Relaxed structures: Sc5Ir4In

Films of Sc5Ir4In were cut with (110) or (101) faces. Each has the bulk's composition, and bare surfaces. Indices refer to the conventional cell of the ordered crystal (P4/mmm). The in-plane lattice was held at the bulk's, and all atoms relaxed.

Sc5Ir4In (P4/mmm), relaxed in vdW-DF3-opt1 (Quantum ESPRESSO):
{"group": "P4/mmm", "cell": {"a": 3.111, "c": 18.139}, "sites": [["In", "1d", 0.5, 0.5, 0.5], ["Ir", "2h", 0.5, 0.5, 0.092], ["Ir", "2h", 0.5, 0.5, 0.2781], ["Sc", "1a", 0, 0, 0], ["Sc", "2g", 0, 0, 0.1838], ["Sc", "2g", 0, 0, 0.3679]]}

The (110) surface of Sc5Ir4In (P4/mmm), 8.8 Å film, relaxed in vdW-DF3-opt1 (Quantum ESPRESSO):
40
Lattice="18.1378 0 0 0 4.3989 0 0 0 19.5922" pbc="T T F"
Sc 0 2.199 6.307
Sc 3.209 2.199 6.305
Sc 14.929 2.199 6.305
Sc 6.375 2.199 6.445
Sc 11.763 2.199 6.445
Ir 1.612 0 6.542
Ir 16.526 0 6.542
Ir 4.898 0 6.629
Ir 13.24 0 6.629
In 9.069 0 6.673
Ir 1.616 2.199 8.63
Ir 16.522 2.199 8.63
Sc 0 0 8.664
Sc 3.212 0 8.668
Sc 6.522 0 8.712
Sc 11.616 0 8.712
Sc 14.925 0 8.668
Ir 4.891 2.199 8.679
In 9.069 2.199 8.699
Ir 13.247 2.199 8.679
Ir 4.891 0 10.913
In 9.069 0 10.893
Ir 13.247 0 10.913
Sc 0 2.199 10.928
Sc 3.212 2.199 10.924
Sc 6.522 2.199 10.88
Sc 11.616 2.199 10.88
Sc 14.925 2.199 10.924
Ir 1.616 0 10.962
Ir 16.522 0 10.962
In 9.069 2.199 12.919
Ir 4.898 2.199 12.963
Ir 13.24 2.199 12.963
Sc 6.375 0 13.147
Sc 11.763 0 13.147
Ir 1.612 2.199 13.05
Ir 16.526 2.199 13.05
Sc 0 0 13.286
Sc 3.209 0 13.288
Sc 14.929 0 13.288

The (101) surface of Sc5Ir4In (P4/mmm), 9.2 Å film, relaxed in r2SCAN (VASP):
30
Lattice="18.6054 0 0 0 3.1348 0 0 0 21.6259" pbc="T T F"
Ir 1.2 1.567 6.584
Sc 11.356 0 6.988
Ir 4.7 1.567 7.247
Sc 14.716 0 7.362
Sc 18.054 0 7.585
In 8.815 1.567 7.813
Sc 2.72 0 8.044
Ir 12.833 1.567 8.506
Sc 6.151 0 8.592
Ir 16.1 1.567 8.965
Ir 0.767 1.567 9.47
Sc 10.962 0 9.971
Ir 4.175 1.567 10.016
Sc 14.275 0 10.459
Sc 17.547 0 10.813
In 8.244 1.567 10.813
Sc 2.213 0 11.167
Ir 12.314 1.567 11.61
Sc 5.527 0 11.655
Ir 15.722 1.567 12.156
Ir 0.389 1.567 12.661
Sc 10.338 0 13.034
Ir 3.656 1.567 13.12
Sc 13.769 0 13.582
In 7.674 1.567 13.813
Sc 17.04 0 14.041
Sc 1.773 0 14.264
Ir 11.789 1.567 14.379
Sc 5.133 0 14.638
Ir 15.289 1.567 15.042

The (101) surface of Sc5Ir4In (P4/mmm), 9.2 Å film, relaxed in PBEsol (VASP):
30
Lattice="18.4283 0 0 0 3.1076 0 0 0 21.6259" pbc="T T F"
Ir 1.195 1.554 6.604
Sc 11.281 0 7.019
Ir 4.657 1.554 7.281
Sc 14.581 0 7.374
Sc 17.873 0 7.589
In 8.746 1.554 7.856
Sc 2.688 0 8.064
Ir 12.726 1.554 8.542
Sc 6.104 0 8.613
Ir 15.948 1.554 8.982
Ir 0.747 1.554 9.465
Sc 10.857 0 9.978
Ir 4.129 1.554 10.02
Sc 14.149 0 10.469
Sc 17.38 0 10.813
In 8.166 1.554 10.813
Sc 2.183 0 11.157
Sc 5.475 0 11.648
Ir 12.204 1.554 11.606
Ir 15.585 1.554 12.161
Ir 0.384 1.554 12.644
Sc 10.228 0 13.013
Ir 3.606 1.554 13.084
Sc 13.644 0 13.562
In 7.586 1.554 13.77
Sc 16.888 0 14.037
Sc 1.751 0 14.252
Ir 11.675 1.554 14.345
Sc 5.051 0 14.607
Ir 15.137 1.554 15.021

The (101) surface of Sc5Ir4In (P4/mmm), 9.2 Å film, relaxed in vdW-DF3-opt1 (Quantum ESPRESSO):
30
Lattice="18.4026 0 0 0 3.1105 0 0 0 21.6259" pbc="T T F"
Ir 1.178 1.555 6.602
Sc 11.247 0 7.018
Ir 4.65 1.555 7.27
Sc 14.546 0 7.369
Sc 17.838 0 7.595
In 8.724 1.555 7.858
Sc 2.682 0 8.055
Ir 12.696 1.555 8.537
Sc 6.092 0 8.595
Ir 15.917 1.555 8.977
Ir 0.749 1.555 9.47
Sc 10.837 0 9.979
Ir 4.126 1.555 10.017
Sc 14.124 0 10.468
Sc 17.356 0 10.813
In 8.155 1.555 10.813
Sc 2.185 0 11.158
Sc 5.473 0 11.647
Ir 12.183 1.555 11.609
Ir 15.561 1.555 12.156
Ir 0.392 1.555 12.649
Sc 10.217 0 13.031
Ir 3.613 1.555 13.089
Sc 13.627 0 13.571
In 7.585 1.555 13.768
Sc 16.874 0 14.031
Sc 1.764 0 14.257
Ir 11.66 1.555 14.356
Sc 5.062 0 14.608
Ir 15.131 1.555 15.024
